Relaxed structures: CaHfO3

In CaHfO3, every Ca atom was replaced by Mg, Zn or Sr. Each began in the structure of CaHfO3, and the atoms and the lattice relaxed within its symmetry.

CaHfO3 (R3c), relaxed in PBEsol (our DFT code):
{"group": "R3c", "cell": {"a": 5.606, "c": 14.192}, "sites": [["Ca", "6a", 0, 0, 0.0027], ["Hf", "6a", 0, 0, 0.2768], ["O", "18b", 0.0144, 0.4105, 0.0394]]}

CaHfO3 (R3c), relaxed in LDA (GPAW):
{"group": "R3c", "cell": {"a": 5.56, "c": 14.038}, "sites": [["Ca", "6a", 0, 0, 0.0028], ["Hf", "6a", 0, 0, 0.2769], ["O", "18b", 0.0151, 0.4102, 0.0394]]}

CaHfO3 (R3c), relaxed in r2SCAN (our DFT code):
{"group": "R3c", "cell": {"a": 5.629, "c": 14.219}, "sites": [["Ca", "6a", 0, 0, 0.4963], ["Hf", "6a", 0, 0, 0.223], ["O", "18b", 0.0783, 0.3467, 0.2943]]}

CaHfO3 (R3c), relaxed in WC (SIESTA):
{"group": "R3c", "cell": {"a": 5.611, "c": 14.13}, "sites": [["Ca", "6a", 0, 0, 0.0047], ["Hf", "6a", 0, 0, 0.2767], ["O", "18b", 0.0139, 0.4118, 0.0388]]}

MgHfO3 (R3c), relaxed in PBEsol (our DFT code):
{"group": "R3c", "cell": {"a": 5.263, "c": 14.175}, "sites": [["Hf", "6a", 0, 0, 0.2246], ["Mg", "6a", 0, 0, 0.0135], ["O", "18b", 0.0359, 0.3618, 0.288]]}

MgHfO3 (R3c), relaxed in WC (SIESTA):
{"group": "R3c", "cell": {"a": 5.277, "c": 14.158}, "sites": [["Hf", "6a", 0, 0, 0.2248], ["Mg", "6a", 0, 0, 0.0125], ["O", "18b", 0.0381, 0.3611, 0.2883]]}

ZnHfO3 (R3c), relaxed in LDA (GPAW):
{"group": "R3c", "cell": {"a": 5.213, "c": 14.146}, "sites": [["Hf", "6a", 0, 0, 0.2222], ["O", "18b", 0.0312, 0.355, 0.2919], ["Zn", "6a", 0, 0, 0.0042]]}

ZnHfO3 (R3c), relaxed in WC (SIESTA):
{"group": "R3c", "cell": {"a": 5.274, "c": 14.21}, "sites": [["Hf", "6a", 0, 0, 0.2769], ["O", "18b", 0.0134, 0.3109, 0.3754], ["Zn", "6a", 0, 0, 0.4949]]}

SrHfO3 (R3c), held on the lattice of CaHfO3, relaxed in PBEsol (our DFT code):
{"group": "R3c", "cell": {"a": 5.606, "c": 14.192}, "sites": [["Hf", "6a", 0, 0, 0.2203], ["O", "18b", 0.0004, 0.4324, 0.9707], ["Sr", "6a", 0, 0, 0.4698]]}

SrHfO3 (R3c), held on the lattice of CaHfO3, relaxed in LDA (GPAW):
{"group": "R3c", "cell": {"a": 5.559, "c": 14.041}, "sites": [["Hf", "6a", 0, 0, 0.2797], ["O", "18b", 0.0989, 0.3339, 0.3626], ["Sr", "6a", 0, 0, 0.0303]]}

SrHfO3 (started in R3c), held on the lattice of CaHfO3, relaxed in r2SCAN (our DFT code):
{"group": "R-3c", "cell": {"a": 5.629, "c": 14.22}, "sites": [["Hf", "6b", 0, 0, 0], ["O", "18e", 0, 0.4354, 0.75], ["Sr", "6a", 0, 0, 0.25]]}

SrHfO3 (R3c), held on the lattice of CaHfO3, relaxed in WC (SIESTA):
{"group": "R3c", "cell": {"a": 5.611, "c": 14.132}, "sites": [["Hf", "6a", 0, 0, 0.2204], ["O", "18b", 0.1017, 0.3334, 0.3037], ["Sr", "6a", 0, 0, 0.4705]]}
